Computed properties of W2F5 (P4/mmm)

W2F5 was built from Cr2F5 (C2/c) by replacing Cr by W.

How was it computed?
PBEsol: plane-wave DFT, gave the structure

Computing times, on virtual CPUs of a shared Intel Xeon (Granite Rapids) server
Method | k-points | Work | Runs | Total CPU time
PBEsol | 7×7×6 | 4 cells of 14 atoms, relaxed, some with phonons and elastic constants | 111 | 7.3 h
r2SCAN | 7×7×6 | 4 cells of 14 atoms, fixed geometry | 15 | 57 min
HSE06 | 4×4×3 | 4 cells of 14 atoms, fixed geometry | 4 | 69 min
This crystal was computed as one of a series. A total includes any relaxation, mostly from another method's geometry, and further runs for band edges, spin states, other properties or references, whose cells and meshes can differ.

An atom moved by 1.0 Å as the cell relaxed, so its bonds may not be those that it was built with. The cell's proportions changed by 55% as it relaxed. A machine-learned potential finds that this structure, once disturbed, distorts and gains at least 31 meV per atom. The density of states is a broadened average over interpolated bands, and can be 20% or more from the value at the Fermi level itself.

Where are the atoms?
data_W2F5
_symmetry_space_group_name_H-M 'P4/mmm'
_symmetry_Int_Tables_number 123
_cell_length_a 5.63
_cell_length_b 5.63
_cell_length_c 3.895
_cell_angle_alpha 90
_cell_angle_beta 90
_cell_angle_gamma 90
loop_
_atom_site_label
_atom_site_fract_x
_atom_site_fract_y
_atom_site_fract_z
F1 0.2514 0.2514 0.5
F2 0 0 0
W1 0.5 0.5 0.5
W2 0 0 0.5

What does the calculation predict?
Formation energy (eV/atom): PBEsol gives −1.290
Volume per atom (Å³): PBEsol gives 17.63
Bulk modulus (GPa): PBEsol gives 111
Density of states within 0.4 eV of E_F (states/eV per atom): PBEsol gives 0.78
Shear modulus (GPa): PBEsol gives 32

It has no band gap in PBEsol, and the states at the Fermi level are mainly W d. The machine-learned potential PET-OMat-S has no result, as it relaxes the crystal to another structure.

What is known of its stability?
At 0 K, PBEsol finds it unstable, with imaginary vibration at the zone centre (down to 91i cm⁻¹).